Relaxed structures from a DFT study of H on Te's site in ZnTe (F-43m)

They can include metastable forms and reference structures, such as a clean host or a free molecule. Learned potentials proposed many of the starting structures, and made any amorphous part.

A periodic cell (HTe26Zn27, charge +1), relaxed in HSE06:
54
Lattice="9.1221 0 -9.1221 0 9.1221 -9.1221 9.1221 9.1221 0" pbc="T T T"
H 11.607 10.641 -16.716
Te 13.688 13.65 -16.664
Te 16.665 16.674 -16.68
Zn 9.202 6.131 -15.168
Zn 15.29 12.22 -15.146
Te 10.751 7.754 -13.824
Te 13.679 10.7 -13.713
Te 10.666 13.709 -13.652
Te 13.692 16.717 -13.657
Te 7.548 10.606 -13.637
Te 16.819 13.715 -13.64
Zn 6.128 6.098 -12.155
Zn 12.109 6.091 -12.156
Zn 9.202 9.113 -12.197
Zn 15.129 9.11 -12.209
Zn 9.206 3.083 -12.101
Zn 12.17 12.16 -12.13
Te 7.704 7.569 -10.664
Te 16.647 10.689 -10.697
Te 13.684 13.713 -10.653
Te 13.644 7.599 -10.643
Te 4.576 10.598 -10.596
Te 10.635 10.654 -10.638
Te 7.591 13.685 -10.63
Te 10.667 16.723 -10.639
Te 10.773 4.399 -10.469
Zn 6.184 9.089 -9.159
Zn 9.209 6.038 -9.137
Zn 15.135 6.048 -9.135
Zn 3.046 6.071 -9.089
Zn 12.131 9.121 -9.123
Zn 9.112 12.17 -9.11
Zn 15.131 12.156 -9.108
Zn 3.115 11.844 -8.783
Te 4.569 7.646 -7.65
Te 7.53 4.611 -7.646
Te 10.634 7.599 -7.586
Te 7.606 10.65 -7.589
Te 13.634 10.642 -7.601
Te 10.631 13.687 -7.6
Zn 3.109 9.448 -6.388
Zn 3.014 3.056 -6.066
Zn 6.015 6.14 -6.057
Zn 12.176 6.119 -6.086
Zn 9.118 9.141 -6.077
Zn 15.142 9.147 -6.094
Zn 8.745 3.395 -5.743
Te 4.524 4.568 -4.55
Te 7.59 7.612 -4.562
Te 10.633 10.644 -4.546
Zn 3.054 0.038 -3.054
Zn 6.023 3.071 -2.993
Zn 9.099 6.104 -3.026
Zn 8.719 8.793 -0.341

A periodic cell (HTe26Zn27, net moment 1 μB), relaxed in HSE06:
54
Lattice="9.1221 0 -9.1221 0 9.1221 -9.1221 9.1221 9.1221 0" pbc="T T T"
Zn 9.42 9.253 -17.961
H 10.573 9.868 -16.804
Te 13.723 13.712 -16.675
Te 16.763 16.75 -16.722
Zn 11.786 9.368 -15.578
Zn 18.208 15.197 -15.173
Zn 15.167 12.088 -15.145
Te 10.629 7.66 -13.765
Te 13.566 10.519 -13.803
Te 7.58 10.614 -13.679
Te 16.711 13.63 -13.675
Te 13.697 16.72 -13.675
Te 10.687 13.708 -13.646
Zn 12.142 6.171 -12.219
Zn 9.154 9.107 -12.16
Zn 15.201 9.22 -12.164
Zn 12.217 12.086 -12.204
Zn 15.207 15.172 -12.164
Zn 18.198 12.099 -12.131
Te 10.6 4.593 -10.684
Te 7.587 7.601 -10.657
Te 13.683 7.621 -10.659
Te 4.563 10.612 -10.662
Te 13.693 13.629 -10.663
Te 7.592 13.698 -10.651
Te 10.633 10.655 -10.649
Te 10.647 16.74 -10.611
Te 16.833 10.537 -10.534
Zn 15.234 12.099 -9.172
Zn 12.196 15.19 -9.163
Zn 9.128 6.129 -9.114
Zn 15.232 6.151 -9.123
Zn 6.087 9.106 -9.089
Zn 12.169 9.143 -9.143
Zn 9.119 12.192 -9.124
Te 7.554 4.596 -7.645
Te 10.639 7.63 -7.604
Te 4.477 7.659 -7.617
Te 7.598 10.653 -7.609
Te 13.672 10.656 -7.608
Te 10.632 13.706 -7.613
Zn 3.025 3.076 -6.096
Zn 12.151 6.13 -6.091
Zn 6.017 6.173 -6.099
Zn 9.102 9.141 -6.071
Zn 15.186 9.109 -6.127
Zn 8.86 3.341 -5.821
Te 4.545 4.586 -4.572
Te 7.582 7.619 -4.56
Te 10.639 10.655 -4.571
Zn 6.066 3.074 -3.052
Zn 12.123 9.102 -3.061
Zn 9.117 6.145 -3.016
Zn 3.305 3.342 -0.258

A periodic cell (HTe26Zn27, charge -1), relaxed in HSE06:
54
Lattice="9.1221 0 -9.1221 0 9.1221 -9.1221 9.1221 9.1221 0" pbc="T T T"
Zn 15.173 15.21 -18.138
Zn 11.663 10.764 -17.322
Te 13.568 13.561 -16.864
Te 16.812 16.85 -16.791
Zn 12.233 9.473 -15.379
Zn 15.194 12.309 -15.252
Zn 12.285 15.182 -15.298
Zn 9.19 6.223 -15.214
Te 10.766 7.758 -13.779
Te 13.794 10.701 -13.66
Te 16.793 13.759 -13.743
Te 13.716 16.735 -13.707
Te 7.539 10.638 -13.573
Te 10.734 13.712 -13.65
Zn 6.148 6.117 -12.195
Zn 9.21 9.121 -12.17
Zn 9.19 3.196 -12.133
Zn 12.062 6.096 -12.141
Zn 3.112 9.147 -12.14
Zn 12.238 12.147 -12.131
Zn 9.135 15.203 -12.12
Zn 5.946 12.159 -11.98
Te 16.665 10.693 -10.795
Te 7.67 7.605 -10.649
Te 13.685 7.574 -10.639
Te 10.668 10.668 -10.616
Te 7.59 13.692 -10.595
Te 13.719 13.737 -10.646
Te 10.679 16.719 -10.642
Te 10.812 4.446 -10.53
Te 4.419 10.639 -10.433
Zn 9.261 6.052 -9.221
Zn 15.203 12.141 -9.166
Zn 3.1 6.13 -9.08
Zn 6.109 9.105 -9.138
Zn 12.185 9.113 -9.119
Zn 9.129 12.184 -9.079
H 10.034 1.513 -8.841
Te 7.662 4.527 -7.664
Te 10.659 7.596 -7.592
Te 7.602 10.651 -7.581
Te 13.681 10.668 -7.601
Te 10.67 13.715 -7.588
Te 4.642 7.586 -7.545
Zn 6.11 0.026 -6.115
Zn 6.126 6.023 -6.074
Zn 9.152 9.154 -6.071
Zn 3.044 3.066 -6.042
Zn 8.877 3.302 -5.752
Te 7.639 7.568 -4.568
Te 4.566 4.562 -4.51
Te 10.655 10.655 -4.521
Zn 6.061 9.074 -3.068
Zn 0.029 0.168 -0.174

A periodic cell (HTe26Zn27, charge -2, net moment 1 μB), relaxed in HSE06:
54
Lattice="9.1221 0 -9.1221 0 9.1221 -9.1221 9.1221 9.1221 0" pbc="T T T"
Zn 15.188 15.193 -18.147
Te 13.567 13.592 -16.871
Te 16.821 16.809 -16.775
Zn 10.68 10.623 -16.562
Zn 12.146 9.236 -15.291
Zn 15.176 12.304 -15.287
Zn 12.322 15.218 -15.275
Zn 9.194 6.171 -15.2
Zn 6.194 9.204 -15.207
Zn 9.35 12.218 -15.215
Te 10.753 7.605 -13.656
Te 7.699 10.722 -13.678
Te 13.708 10.695 -13.74
Te 16.777 13.725 -13.732
Te 10.738 13.802 -13.652
Te 13.768 16.787 -13.718
Zn 6.163 6.142 -12.195
Zn 9.191 9.138 -12.192
Zn 12.229 12.213 -12.184
Zn 9.203 3.178 -12.122
Zn 12.1 5.982 -12.051
Zn 3.196 9.227 -12.136
Zn 6.064 12.09 -12.072
Te 16.648 10.673 -10.812
Te 13.709 7.583 -10.652
Te 10.7 10.682 -10.652
Te 13.749 13.737 -10.654
Te 10.722 16.761 -10.683
Te 7.683 7.624 -10.646
Te 7.619 13.719 -10.635
Te 10.789 4.393 -10.46
Te 4.488 10.75 -10.484
Zn 9.235 6.045 -9.2
Zn 6.105 9.182 -9.2
Zn 6.163 3.075 -9.149
Zn 3.112 6.15 -9.114
Zn 12.214 9.14 -9.131
Zn 9.157 12.207 -9.125
H 9.827 1.451 -8.875
Te 7.69 4.562 -7.608
Te 4.647 7.632 -7.595
Te 10.687 7.619 -7.608
Te 7.629 10.68 -7.609
Te 13.74 10.678 -7.616
Te 10.7 13.722 -7.608
Zn 3.096 3.08 -6.063
Zn 6.128 6.062 -6.103
Zn 9.178 9.179 -6.096
Te 7.635 7.618 -4.59
Te 4.615 4.567 -4.52
Te 10.689 10.677 -4.545
Zn 6.019 9.121 -3.128
Zn 9.151 6.132 -3.022
Zn 9.107 9.18 -0.205

A periodic cell (HTe26Zn27, charge -3), relaxed in HSE06:
54
Lattice="9.1221 0 -9.1221 0 9.1221 -9.1221 9.1221 9.1221 0" pbc="T T T"
Zn 15.107 15.187 -18.124
Te 13.46 13.57 -16.901
Te 16.746 16.82 -16.869
Zn 10.458 10.649 -16.714
Zn 9.087 6.209 -15.282
Zn 12.124 9.236 -15.323
Zn 9.469 12.148 -15.258
Zn 15.115 12.318 -15.334
Zn 12.263 15.217 -15.281
Te 13.642 10.7 -13.791
Te 16.726 13.733 -13.78
Te 13.733 16.793 -13.752
Te 10.666 7.638 -13.722
Te 7.632 10.765 -13.713
Te 10.674 13.84 -13.654
Zn 15.109 9.173 -12.262
Zn 9.148 3.192 -12.157
Zn 6.115 6.142 -12.225
Zn 9.118 9.181 -12.242
Zn 12.175 12.242 -12.225
Zn 12.039 6.044 -12.103
Zn 3.142 9.192 -12.147
Zn 6.005 12.079 -12.081
Te 16.626 10.702 -10.826
Te 7.653 7.628 -10.684
Te 13.665 7.606 -10.68
Te 10.652 10.697 -10.685
Te 13.715 13.735 -10.677
Te 10.662 16.785 -10.694
Te 7.548 13.731 -10.649
Te 10.745 4.431 -10.518
Te 4.431 10.733 -10.495
Zn 9.248 0.363 -9.242
Zn 6.162 3.108 -9.157
Zn 9.182 6.043 -9.204
Zn 3.085 6.195 -9.16
Zn 6.068 9.166 -9.223
Zn 12.182 9.17 -9.155
Zn 9.117 12.238 -9.155
H 2.2 9.239 -7.672
Te 7.705 4.542 -7.587
Te 4.69 7.58 -7.601
Te 10.649 7.64 -7.634
Te 7.593 10.69 -7.64
Te 13.714 10.7 -7.635
Te 10.665 13.753 -7.639
Zn 6.188 0.062 -6.126
Zn 3.059 3.104 -6.092
Zn 6.153 6.031 -6.111
Zn 9.138 9.193 -6.107
Te 7.6 7.641 -4.589
Te 10.662 10.691 -4.566
Te 4.572 4.588 -4.531
Zn 9.118 6.159 -3.005

A periodic cell (HTe26Zn27, charge +1), relaxed in DD-RSH-CAM:
54
Lattice="9.1221 0 -9.1221 0 9.1221 -9.1221 9.1221 9.1221 0" pbc="T T T"
H 11.559 10.64 -16.715
Te 13.681 13.643 -16.669
Te 16.671 16.675 -16.672
Zn 9.21 6.135 -15.162
Zn 15.29 12.222 -15.142
Te 10.771 7.765 -13.833
Te 13.671 10.695 -13.721
Te 10.675 13.703 -13.66
Te 13.693 16.716 -13.655
Te 7.552 10.599 -13.638
Te 16.826 13.718 -13.637
Zn 6.131 6.097 -12.154
Zn 12.092 6.089 -12.155
Zn 9.21 9.106 -12.202
Zn 15.127 9.114 -12.21
Zn 9.215 3.088 -12.095
Zn 12.173 12.156 -12.129
Te 7.712 7.566 -10.666
Te 16.652 10.698 -10.697
Te 13.684 13.716 -10.655
Te 13.643 7.595 -10.648
Te 4.57 10.604 -10.588
Te 10.632 10.654 -10.637
Te 7.592 13.689 -10.633
Te 10.677 16.734 -10.63
Te 10.793 4.39 -10.458
Zn 6.184 9.085 -9.162
Zn 9.217 6.032 -9.142
Zn 15.134 6.048 -9.131
Zn 3.049 6.07 -9.085
Zn 12.13 9.118 -9.126
Zn 9.109 12.169 -9.11
Zn 15.129 12.156 -9.109
Zn 3.091 11.834 -8.773
Te 7.534 4.611 -7.654
Te 10.631 7.6 -7.586
Te 4.561 7.655 -7.644
Te 13.629 10.643 -7.6
Te 7.599 10.65 -7.589
Te 10.629 13.687 -7.599
Zn 3.081 9.456 -6.397
Zn 3.013 3.058 -6.063
Zn 6.014 6.139 -6.061
Zn 12.179 6.119 -6.09
Zn 9.115 9.141 -6.077
Zn 15.14 9.146 -6.094
Zn 8.764 3.374 -5.765
Te 7.591 7.61 -4.559
Te 4.522 4.574 -4.546
Te 10.629 10.645 -4.546
Zn 3.057 0.042 -3.055
Zn 6.022 3.067 -2.994
Zn 9.112 6.104 -3.025
Zn 8.735 8.814 -0.322

A periodic cell (HTe26Zn27, net moment 1 μB), relaxed in DD-RSH-CAM:
54
Lattice="9.1221 0 -9.1221 0 9.1221 -9.1221 9.1221 9.1221 0" pbc="T T T"
Zn 9.421 9.271 -17.959
H 10.547 9.966 -16.829
Te 13.72 13.71 -16.673
Te 16.777 16.758 -16.728
Zn 11.767 9.449 -15.591
Zn 18.209 15.194 -15.167
Zn 15.164 12.086 -15.147
Te 10.644 7.684 -13.792
Te 13.569 10.513 -13.799
Te 7.596 10.612 -13.695
Te 16.707 13.627 -13.667
Te 13.694 16.724 -13.677
Te 10.692 13.709 -13.648
Zn 12.138 6.169 -12.229
Zn 9.155 9.1 -12.166
Zn 15.208 9.209 -12.158
Zn 12.217 12.085 -12.206
Zn 15.204 15.176 -12.165
Zn 18.201 12.098 -12.128
Te 10.604 4.589 -10.678
Te 7.589 7.599 -10.655
Te 13.679 7.615 -10.655
Te 13.7 13.626 -10.665
Te 7.587 13.69 -10.654
Te 4.548 10.609 -10.646
Te 10.628 10.655 -10.649
Te 10.642 16.75 -10.597
Te 16.839 10.534 -10.528
Zn 15.238 12.098 -9.168
Zn 12.202 15.191 -9.159
Zn 9.128 6.124 -9.114
Zn 15.236 6.144 -9.122
Zn 6.079 9.099 -9.087
Zn 12.166 9.143 -9.141
Zn 9.12 12.193 -9.124
Te 7.564 4.588 -7.639
Te 10.639 7.63 -7.605
Te 4.448 7.687 -7.598
Te 7.596 10.653 -7.615
Te 13.672 10.655 -7.604
Te 10.634 13.712 -7.612
Zn 3.026 3.074 -6.096
Zn 12.152 6.128 -6.092
Zn 6.01 6.17 -6.105
Zn 9.103 9.141 -6.076
Zn 15.188 9.105 -6.127
Zn 8.942 3.274 -5.886
Te 4.551 4.579 -4.569
Te 7.588 7.613 -4.564
Te 10.642 10.654 -4.571
Zn 6.067 3.052 -3.052
Zn 12.121 9.101 -3.058
Zn 9.12 6.139 -3.012
Zn 3.24 3.278 -0.182

A periodic cell (HTe26Zn27, charge -1), relaxed in DD-RSH-CAM:
54
Lattice="9.1221 0 -9.1221 0 9.1221 -9.1221 9.1221 9.1221 0" pbc="T T T"
Zn 15.169 15.197 -18.132
Zn 11.631 10.885 -17.335
Te 13.543 13.529 -16.881
Te 16.815 16.855 -16.799
Zn 12.178 9.511 -15.386
Zn 15.187 12.307 -15.253
Zn 12.281 15.172 -15.307
Zn 9.194 6.231 -15.214
Te 10.778 7.754 -13.767
Te 13.789 10.695 -13.662
Te 10.745 13.703 -13.652
Te 16.8 13.764 -13.744
Te 13.718 16.73 -13.718
Te 7.541 10.641 -13.571
Zn 6.149 6.115 -12.196
Zn 9.209 9.117 -12.17
Zn 9.195 3.195 -12.125
Zn 12.06 6.073 -12.127
Zn 3.115 9.144 -12.143
Zn 12.247 12.144 -12.126
Zn 9.153 15.204 -12.117
Zn 5.939 12.153 -11.974
Te 16.652 10.695 -10.81
Te 7.678 7.593 -10.646
Te 13.686 7.573 -10.637
Te 10.667 10.669 -10.617
Te 7.598 13.695 -10.6
Te 13.723 13.745 -10.64
Te 10.682 16.738 -10.62
Te 10.829 4.409 -10.495
Te 4.405 10.64 -10.417
Zn 9.149 0.196 -9.286
Zn 9.271 6.04 -9.216
Zn 15.204 12.137 -9.168
Zn 3.104 6.137 -9.068
Zn 6.107 9.098 -9.136
Zn 12.184 9.114 -9.118
Zn 9.129 12.181 -9.078
H 10.006 1.552 -8.859
Te 7.678 4.507 -7.67
Te 10.656 7.603 -7.586
Te 7.598 10.651 -7.58
Te 13.683 10.668 -7.599
Te 10.669 13.718 -7.586
Te 4.625 7.607 -7.523
Zn 6.115 0.027 -6.115
Zn 6.134 6.015 -6.09
Zn 9.146 9.155 -6.068
Zn 3.042 3.062 -6.042
Zn 8.938 3.242 -5.798
Te 7.647 7.555 -4.572
Te 4.573 4.564 -4.518
Te 10.654 10.652 -4.52
Zn 6.061 9.056 -3.079

A periodic cell (HTe26Zn27, charge -2, net moment 1 μB), relaxed in DD-RSH-CAM:
54
Lattice="9.1221 0 -9.1221 0 9.1221 -9.1221 9.1221 9.1221 0" pbc="T T T"
Zn 15.175 15.179 -18.131
Te 13.526 13.554 -16.895
Te 16.824 16.812 -16.779
Zn 10.743 10.683 -16.634
Zn 12.142 9.23 -15.306
Zn 15.166 12.307 -15.297
Zn 12.325 15.21 -15.283
Zn 9.196 6.175 -15.198
Zn 6.199 9.208 -15.206
Zn 9.369 12.222 -15.219
Te 7.699 10.737 -13.674
Te 13.701 10.697 -13.749
Te 16.778 13.722 -13.734
Te 13.769 16.791 -13.72
Te 10.766 7.597 -13.646
Te 10.742 13.815 -13.643
Zn 6.164 6.141 -12.196
Zn 9.192 9.139 -12.198
Zn 12.23 12.212 -12.183
Zn 9.21 3.181 -12.11
Zn 3.201 9.235 -12.13
Zn 6.047 12.081 -12.053
Zn 12.092 5.957 -12.028
Te 16.633 10.674 -10.83
Te 10.699 10.683 -10.652
Te 13.752 13.738 -10.652
Te 10.729 16.763 -10.681
Te 7.685 7.625 -10.645
Te 13.709 7.575 -10.648
Te 7.613 13.721 -10.632
Te 10.809 4.351 -10.416
Te 4.452 10.767 -10.443
Zn 9.242 6.035 -9.201
Zn 6.099 9.187 -9.201
Zn 6.167 3.071 -9.149
Zn 3.114 6.15 -9.109
Zn 12.214 9.137 -9.132
Zn 9.156 12.207 -9.125
H 9.822 1.484 -8.913
Te 7.695 4.557 -7.605
Te 4.656 7.629 -7.59
Te 10.686 7.619 -7.607
Te 7.628 10.682 -7.607
Te 13.74 10.679 -7.615
Te 10.699 13.724 -7.607
Zn 3.095 3.079 -6.061
Zn 6.132 6.053 -6.1
Zn 9.178 9.179 -6.094
Te 7.637 7.618 -4.592
Te 4.615 4.568 -4.513
Te 10.688 10.678 -4.541
Zn 6.006 9.111 -3.138
Zn 9.147 6.136 -3.015
Zn 9.106 9.19 -0.218

A periodic cell (HTe26Zn27, charge -3), relaxed in HSE06:
54
Lattice="9.1221 0 -9.1221 0 9.1221 -9.1221 9.1221 9.1221 0" pbc="T T T"
Zn 15.114 15.208 -18.12
Te 13.473 13.595 -16.891
Te 16.762 16.852 -16.882
Zn 10.508 10.746 -16.839
Zn 12.109 9.236 -15.331
Zn 15.107 12.314 -15.33
Zn 12.26 15.224 -15.262
Zn 18.198 15.34 -15.296
Zn 9.557 12.134 -15.248
Te 13.622 10.702 -13.796
Te 16.714 13.741 -13.789
Te 13.737 16.804 -13.75
Te 10.659 7.643 -13.737
Te 7.668 10.766 -13.728
Te 10.676 13.853 -13.626
Zn 15.078 9.157 -12.275
Zn 9.123 3.185 -12.172
Zn 6.113 6.149 -12.222
Zn 9.119 9.177 -12.233
Zn 12.178 12.249 -12.206
Zn 12.03 6.039 -12.118
Zn 3.133 9.18 -12.141
Zn 6.023 12.063 -12.088
Te 16.595 10.7 -10.848
Te 7.657 7.622 -10.674
Te 13.647 7.598 -10.681
Te 10.651 10.696 -10.673
Te 13.719 13.739 -10.669
Te 10.659 16.78 -10.683
Te 7.539 13.721 -10.634
Te 10.723 4.431 -10.545
Te 4.452 10.713 -10.504
Zn 9.25 0.403 -9.278
Zn 6.162 3.109 -9.153
Zn 9.172 6.026 -9.192
Zn 6.067 9.145 -9.205
Zn 3.085 6.195 -9.149
Zn 12.173 9.162 -9.144
Zn 9.112 12.229 -9.14
H 2.264 9.303 -7.697
Te 7.714 4.519 -7.574
Te 4.689 7.563 -7.583
Te 10.639 7.628 -7.625
Te 7.583 10.68 -7.627
Te 13.708 10.697 -7.634
Te 10.66 13.748 -7.632
Zn 6.197 0.074 -6.126
Zn 3.049 3.092 -6.086
Zn 6.157 5.999 -6.109
Zn 9.127 9.178 -6.096
Te 7.587 7.622 -4.58
Te 10.651 10.678 -4.559
Te 4.569 4.566 -4.524
Zn 9.101 6.155 -2.978

A periodic cell (HTe26Zn27, charge -3), relaxed in DD-RSH-CAM:
54
Lattice="9.1221 0 -9.1221 0 9.1221 -9.1221 9.1221 9.1221 0" pbc="T T T"
Zn 15.088 15.178 -18.106
Zn 10.619 10.811 -16.908
Te 13.426 13.551 -16.897
Te 16.758 16.85 -16.903
Zn 12.104 9.238 -15.351
Zn 9.081 6.232 -15.303
Zn 15.106 12.316 -15.334
Zn 12.255 15.219 -15.271
Zn 9.57 12.115 -15.239
Te 13.62 10.7 -13.797
Te 16.721 13.749 -13.796
Te 13.745 16.805 -13.758
Te 10.664 7.642 -13.729
Te 7.653 10.778 -13.722
Te 10.673 13.865 -13.614
Zn 15.069 9.143 -12.281
Zn 9.131 3.187 -12.166
Zn 6.113 6.144 -12.223
Zn 9.117 9.181 -12.245
Zn 12.185 12.253 -12.209
Zn 12.015 6.025 -12.098
Zn 3.131 9.177 -12.143
Zn 5.985 12.054 -12.064
Te 16.583 10.7 -10.862
Te 7.659 7.624 -10.68
Te 13.646 7.588 -10.676
Te 10.652 10.701 -10.684
Te 13.724 13.748 -10.659
Te 10.651 16.785 -10.674
Te 7.524 13.717 -10.632
Te 10.733 4.399 -10.507
Te 4.406 10.71 -10.461
Zn 9.244 0.417 -9.273
Zn 9.175 6.025 -9.191
Zn 6.068 9.15 -9.204
Zn 12.179 9.169 -9.155
Zn 6.173 3.108 -9.149
Zn 3.089 6.211 -9.139
Zn 9.12 12.237 -9.149
H 2.22 9.256 -7.714
Te 7.736 4.501 -7.559
Te 4.708 7.562 -7.567
Te 10.643 7.64 -7.633
Te 7.592 10.692 -7.633
Te 13.711 10.702 -7.636
Te 10.664 13.757 -7.634
Zn 6.207 0.073 -6.136
Zn 3.054 3.099 -6.09
Zn 6.174 5.986 -6.099
Zn 9.133 9.187 -6.101
Te 7.595 7.631 -4.584
Te 10.658 10.686 -4.561
Te 4.563 4.574 -4.515
Zn 9.087 6.161 -2.969

A periodic cell (HTe26Zn27, charge +1), relaxed in r2SCAN+rVV10:
54
Lattice="9.1221 0 -9.1221 0 9.1221 -9.1221 9.1221 9.1221 0" pbc="T T T"
H 11.628 10.646 -16.718
Te 13.685 13.637 -16.66
Te 16.663 16.68 -16.681
Zn 15.3 12.224 -15.144
Te 10.724 7.741 -13.81
Te 13.678 10.706 -13.726
Te 10.66 13.707 -13.654
Te 13.692 16.717 -13.665
Te 7.542 10.616 -13.647
Te 16.818 13.727 -13.631
Zn 6.123 6.104 -12.15
Zn 12.131 6.087 -12.158
Zn 9.193 9.129 -12.193
Zn 15.133 9.112 -12.217
Zn 9.2 3.073 -12.109
Zn 12.17 12.159 -12.134
Te 7.714 7.563 -10.67
Te 16.645 10.685 -10.689
Te 13.684 13.704 -10.653
Te 13.659 7.601 -10.637
Te 4.573 10.588 -10.583
Te 10.637 10.658 -10.632
Te 7.593 13.682 -10.637
Te 10.662 16.73 -10.632
Te 10.745 4.41 -10.475
Zn 6.193 9.082 -9.163
Zn 9.201 6.043 -9.12
Zn 15.141 6.041 -9.132
Zn 3.053 6.076 -9.096
Zn 12.136 9.124 -9.122
Zn 9.112 12.177 -9.108
Zn 15.128 12.153 -9.103
Zn 3.088 11.843 -8.783
Te 4.564 7.658 -7.656
Te 7.525 4.601 -7.637
Te 10.64 7.604 -7.583
Te 7.609 10.646 -7.596
Te 13.631 10.644 -7.597
Te 10.649 13.685 -7.608
Zn 3.078 9.449 -6.388
Zn 3.019 3.059 -6.062
Zn 0.076 6.124 -6.058
Zn 12.177 6.114 -6.087
Zn 6.017 6.153 -6.061
Zn 9.115 9.139 -6.075
Zn 15.137 9.151 -6.097
Zn 8.751 3.394 -5.748
Te 4.545 4.563 -4.56
Te 7.595 7.605 -4.558
Te 10.643 10.633 -4.551
Zn 3.059 0.031 -3.052
Zn 6.022 3.066 -2.985
Zn 9.101 6.106 -3.02
Zn 8.721 8.798 -0.334

A periodic cell (HTe26Zn27, atomic moments summing to 0.4 μB), relaxed in r2SCAN+rVV10:
54
Lattice="9.1221 0 -9.1221 0 9.1221 -9.1221 9.1221 9.1221 0" pbc="T T T"
Zn 15.119 15.151 -18.203
Zn 11.787 11.532 -17.915
Te 13.527 13.512 -16.796
Te 16.751 16.779 -16.813
H 11.587 10.484 -16.464
Zn 12.23 9.35 -15.358
Zn 9.114 6.159 -15.235
Zn 15.177 12.223 -15.218
Te 10.689 7.7 -13.795
Te 13.72 10.659 -13.661
Te 10.66 13.682 -13.657
Te 16.738 13.719 -13.726
Te 13.677 16.684 -13.73
Te 7.507 10.596 -13.636
Zn 9.109 3.101 -12.165
Zn 6.098 6.096 -12.189
Zn 12.083 6.074 -12.152
Zn 9.169 9.118 -12.187
Zn 12.182 12.142 -12.139
Zn 9.103 15.216 -12.117
Te 7.64 7.579 -10.674
Te 16.674 10.665 -10.697
Te 13.678 13.705 -10.656
Te 13.639 7.565 -10.633
Te 4.473 10.574 -10.573
Te 10.629 10.645 -10.636
Te 7.567 13.668 -10.621
Te 10.642 16.734 -10.63
Te 10.686 4.41 -10.535
Zn 9.206 0.199 -9.178
Zn 9.167 6.048 -9.168
Zn 3.038 6.09 -9.117
Zn 6.114 9.096 -9.145
Zn 12.132 9.107 -9.122
Zn 15.152 12.137 -9.147
Zn 9.105 12.171 -9.101
Te 7.544 4.571 -7.642
Te 4.561 7.604 -7.606
Te 10.616 7.577 -7.597
Te 7.581 10.635 -7.597
Te 13.643 10.631 -7.609
Te 10.63 13.692 -7.604
Zn 12.181 6.04 -6.149
Zn 6.046 6.105 -6.052
Zn 9.111 9.134 -6.08
Zn 15.181 9.086 -6.147
Zn 12.127 12.163 -6.074
Zn 8.782 3.324 -5.773
Te 7.601 7.587 -4.551
Te 4.517 4.553 -4.548
Te 10.621 10.63 -4.548
Zn 12.165 9.088 -3.075
Zn 5.974 3.043 -2.954
Zn 6.051 9.079 -3.026
